Relaxed structures: AlB2

A uniaxial stress strained AlB2 along [0001]. Positive strain is tensile. The atoms and the rest of the lattice relaxed, so that the only stress is the imposed one.

AlB2 (P6/mmm), -1% uniaxial strain along [0001], relaxed in r2SCAN (our DFT code):
{"group": "P6/mmm", "cell": {"a": 2.993, "c": 3.229}, "sites": [["Al", "1a", 0, 0, 0], ["B", "2d", "1/3", "2/3", 0.5]]}

AlB2 (P6/mmm), -1% uniaxial strain along [0001], relaxed in PBEsol (VASP):
{"group": "P6/mmm", "cell": {"a": 2.999, "c": 3.226}, "sites": [["Al", "1a", 0, 0, 0], ["B", "2d", "1/3", "2/3", 0.5]]}

AlB2 (P6/mmm), -1% uniaxial strain along [0001], relaxed in LDA (our DFT code):
{"group": "P6/mmm", "cell": {"a": 2.973, "c": 3.196}, "sites": [["Al", "1a", 0, 0, 0], ["B", "2d", "1/3", "2/3", 0.5]]}

AlB2 (P6/mmm), -1% uniaxial strain along [0001], relaxed in OFR2 (VASP):
{"group": "P6/mmm", "cell": {"a": 3.005, "c": 3.244}, "sites": [["Al", "1a", 0, 0, 0], ["B", "2d", "1/3", "2/3", 0.5]]}

AlB2 (P6/mmm), -1% uniaxial strain along [0001], relaxed in HSE06 (our DFT code):
{"group": "P6/mmm", "cell": {"a": 2.992, "c": 3.234}, "sites": [["Al", "1a", 0, 0, 0], ["B", "2d", "1/3", "2/3", 0.5]]}

AlB2 (P6/mmm), -1% uniaxial strain along [0001], relaxed in HISS (our DFT code):
{"group": "P6/mmm", "cell": {"a": 2.978, "c": 3.217}, "sites": [["Al", "1a", 0, 0, 0], ["B", "2d", "1/3", "2/3", 0.5]]}

AlB2 (P6/mmm), -0.5% uniaxial strain along [0001], relaxed in r2SCAN (our DFT code):
{"group": "P6/mmm", "cell": {"a": 2.994, "c": 3.245}, "sites": [["Al", "1a", 0, 0, 0], ["B", "2d", "1/3", "2/3", 0.5]]}

AlB2 (P6/mmm), -0.5% uniaxial strain along [0001], relaxed in PBEsol (VASP):
{"group": "P6/mmm", "cell": {"a": 2.999, "c": 3.243}, "sites": [["Al", "1a", 0, 0, 0], ["B", "2d", "1/3", "2/3", 0.5]]}

AlB2 (P6/mmm), -0.5% uniaxial strain along [0001], relaxed in LDA (our DFT code):
{"group": "P6/mmm", "cell": {"a": 2.973, "c": 3.213}, "sites": [["Al", "1a", 0, 0, 0], ["B", "2d", "1/3", "2/3", 0.5]]}

AlB2 (P6/mmm), -0.5% uniaxial strain along [0001], relaxed in OFR2 (VASP):
{"group": "P6/mmm", "cell": {"a": 3.005, "c": 3.26}, "sites": [["Al", "1a", 0, 0, 0], ["B", "2d", "1/3", "2/3", 0.5]]}

AlB2 (P6/mmm), -0.5% uniaxial strain along [0001], relaxed in HSE06 (our DFT code):
{"group": "P6/mmm", "cell": {"a": 2.993, "c": 3.251}, "sites": [["Al", "1a", 0, 0, 0], ["B", "2d", "1/3", "2/3", 0.5]]}

AlB2 (P6/mmm), -0.5% uniaxial strain along [0001], relaxed in HISS (our DFT code):
{"group": "P6/mmm", "cell": {"a": 2.977, "c": 3.233}, "sites": [["Al", "1a", 0, 0, 0], ["B", "2d", "1/3", "2/3", 0.5]]}

AlB2 (P6/mmm), +0.5% uniaxial strain along [0001], relaxed in r2SCAN (our DFT code):
{"group": "P6/mmm", "cell": {"a": 2.995, "c": 3.278}, "sites": [["Al", "1a", 0, 0, 0], ["B", "2d", "1/3", "2/3", 0.5]]}

AlB2 (P6/mmm), +0.5% uniaxial strain along [0001], relaxed in PBEsol (VASP):
{"group": "P6/mmm", "cell": {"a": 3.0, "c": 3.275}, "sites": [["Al", "1a", 0, 0, 0], ["B", "2d", "1/3", "2/3", 0.5]]}

AlB2 (P6/mmm), +0.5% uniaxial strain along [0001], relaxed in LDA (our DFT code):
{"group": "P6/mmm", "cell": {"a": 2.974, "c": 3.245}, "sites": [["Al", "1a", 0, 0, 0], ["B", "2d", "1/3", "2/3", 0.5]]}

AlB2 (P6/mmm), +0.5% uniaxial strain along [0001], relaxed in OFR2 (VASP):
{"group": "P6/mmm", "cell": {"a": 3.006, "c": 3.293}, "sites": [["Al", "1a", 0, 0, 0], ["B", "2d", "1/3", "2/3", 0.5]]}

AlB2 (P6/mmm), +0.5% uniaxial strain along [0001], relaxed in HSE06 (our DFT code):
{"group": "P6/mmm", "cell": {"a": 2.994, "c": 3.283}, "sites": [["Al", "1a", 0, 0, 0], ["B", "2d", "1/3", "2/3", 0.5]]}

AlB2 (P6/mmm), +0.5% uniaxial strain along [0001], relaxed in HISS (our DFT code):
{"group": "P6/mmm", "cell": {"a": 2.979, "c": 3.266}, "sites": [["Al", "1a", 0, 0, 0], ["B", "2d", "1/3", "2/3", 0.5]]}

AlB2 (P6/mmm), +1% uniaxial strain along [0001], relaxed in r2SCAN (our DFT code):
{"group": "P6/mmm", "cell": {"a": 2.994, "c": 3.294}, "sites": [["Al", "1a", 0, 0, 0], ["B", "2d", "1/3", "2/3", 0.5]]}

AlB2 (P6/mmm), +1% uniaxial strain along [0001], relaxed in PBEsol (VASP):
{"group": "P6/mmm", "cell": {"a": 2.999, "c": 3.292}, "sites": [["Al", "1a", 0, 0, 0], ["B", "2d", "1/3", "2/3", 0.5]]}

AlB2 (P6/mmm), +1% uniaxial strain along [0001], relaxed in LDA (our DFT code):
{"group": "P6/mmm", "cell": {"a": 2.975, "c": 3.261}, "sites": [["Al", "1a", 0, 0, 0], ["B", "2d", "1/3", "2/3", 0.5]]}

AlB2 (P6/mmm), +1% uniaxial strain along [0001], relaxed in OFR2 (VASP):
{"group": "P6/mmm", "cell": {"a": 3.005, "c": 3.309}, "sites": [["Al", "1a", 0, 0, 0], ["B", "2d", "1/3", "2/3", 0.5]]}

AlB2 (P6/mmm), +1% uniaxial strain along [0001], relaxed in HSE06 (our DFT code):
{"group": "P6/mmm", "cell": {"a": 2.993, "c": 3.3}, "sites": [["Al", "1a", 0, 0, 0], ["B", "2d", "1/3", "2/3", 0.5]]}

AlB2 (P6/mmm), +1% uniaxial strain along [0001], relaxed in HISS (our DFT code):
{"group": "P6/mmm", "cell": {"a": 2.978, "c": 3.282}, "sites": [["Al", "1a", 0, 0, 0], ["B", "2d", "1/3", "2/3", 0.5]]}

AlB2 (P6/mmm), +1% uniaxial strain along [0001], other dimensions held, relaxed in r2SCAN (our DFT code):
{"group": "P6/mmm", "cell": {"a": 2.994, "c": 3.294}, "sites": [["Al", "1a", 0, 0, 0], ["B", "2d", "1/3", "2/3", 0.5]]}

AlB2 (P6/mmm), +1% uniaxial strain along [0001], other dimensions held, relaxed in PBEsol (VASP):
{"group": "P6/mmm", "cell": {"a": 2.999, "c": 3.292}, "sites": [["Al", "1a", 0, 0, 0], ["B", "2d", "1/3", "2/3", 0.5]]}

AlB2 (P6/mmm), +1% uniaxial strain along [0001], other dimensions held, relaxed in LDA (our DFT code):
{"group": "P6/mmm", "cell": {"a": 2.973, "c": 3.261}, "sites": [["Al", "1a", 0, 0, 0], ["B", "2d", "1/3", "2/3", 0.5]]}

AlB2 (P6/mmm), +1% uniaxial strain along [0001], other dimensions held, relaxed in OFR2 (VASP):
{"group": "P6/mmm", "cell": {"a": 3.006, "c": 3.309}, "sites": [["Al", "1a", 0, 0, 0], ["B", "2d", "1/3", "2/3", 0.5]]}

AlB2 (P6/mmm), +1% uniaxial strain along [0001], other dimensions held, relaxed in HSE06 (our DFT code):
{"group": "P6/mmm", "cell": {"a": 2.993, "c": 3.3}, "sites": [["Al", "1a", 0, 0, 0], ["B", "2d", "1/3", "2/3", 0.5]]}

AlB2 (P6/mmm), +1% uniaxial strain along [0001], other dimensions held, relaxed in HISS (our DFT code):
{"group": "P6/mmm", "cell": {"a": 2.978, "c": 3.282}, "sites": [["Al", "1a", 0, 0, 0], ["B", "2d", "1/3", "2/3", 0.5]]}
